Tetragonal Ag2HgSiS4 from first principles

The starting structure is a calculated one, made by putting other elements into a structure from the Materials Project or the Crystallography Open Database and relaxing it with the learned potential PET-OMat.

How was it computed?
Structure relaxed by r2SCAN in the program VASP. Also run on that structure: G0W0@HSE06 (VASP). Relaxed separately: PBEsol (VASP).

Computing times, on virtual CPUs of a shared Intel Xeon server
Method | k-points | One run
r2SCAN (VASP) | 6×6×6 | not given
r2SCAN (GPAW) | 6×6×6 | 6.5 min on 4 CPUs
PBEsol (VASP) | 6×6×6 | not given
SCAN (GPAW) | 6×6×6 | 8.6 min on 4 CPUs
HLE17 (VASP) | 6×6×6 | not given
HSE06 (Quantum ESPRESSO) | 3×3×3 | not given
r2SCANh (VASP) | 3×3×3 | not given
G0W0@HSE06 (VASP) | 3×3×3 | not given
evGW0@r2SCAN (VASP) | 3×3×3 | not given
One run is the wall time to compute the 8-atom cell from scratch, at fixed geometry with those k-points, plus any analysis of its bands, orbitals and charges, which differs between methods. Semilocal runs correct the energies, forces and stresses of r2SCANh (VASP) for a coarse k-mesh, and a single run's time leaves them out.

The G0W0@HSE06 k-mesh misses a band edge, which was reached by a step of 0.29 eV along the r2SCAN bands. Spin-orbit coupling is left out of the properties listed below, though the crystal holds Hg. The formation energy's elemental references include the S8 molecule.

Where are the atoms?
The crystal is tetragonal (I-42m). Its primitive cell in POSCAR format:
Ag2HgSiS4
1.0
-2.7857 2.7857 5.7719
2.7857 -2.7857 5.7719
2.7857 2.7857 -5.7719
Si S Ag Hg
1 4 2 1
Direct
0.5 0.5 0
0.1721 0.602 0
0.398 0.398 0.57
0.602 0.1721 0
0.8279 0.8279 0.43
0.25 0.75 0.5
0.75 0.25 0.5
0 0 0

What does the calculation predict?
Property | Method and value
Band gap (eV) | r2SCAN gives 0.79, G0W0@HSE06 gives 1.81, PBEsol gives 0.46
Formation energy (eV/atom) | r2SCAN gives −0.417, PBEsol gives −0.346
Volume per atom (Å³) | r2SCAN gives 22.40, PBEsol gives 21.71
Bulk modulus (GPa) | r2SCAN gives 63, PBEsol gives 68

In r2SCAN the gap is indirect; the valence edge is mainly S p and Ag d; the conduction edge is mainly Hg s and S s. The self-consistent evGW0@r2SCAN in the program VASP gives a band gap of 1.64 eV.

What is known of its stability?
At 0 K, PBEsol finds a vibration that is very soft or unstable.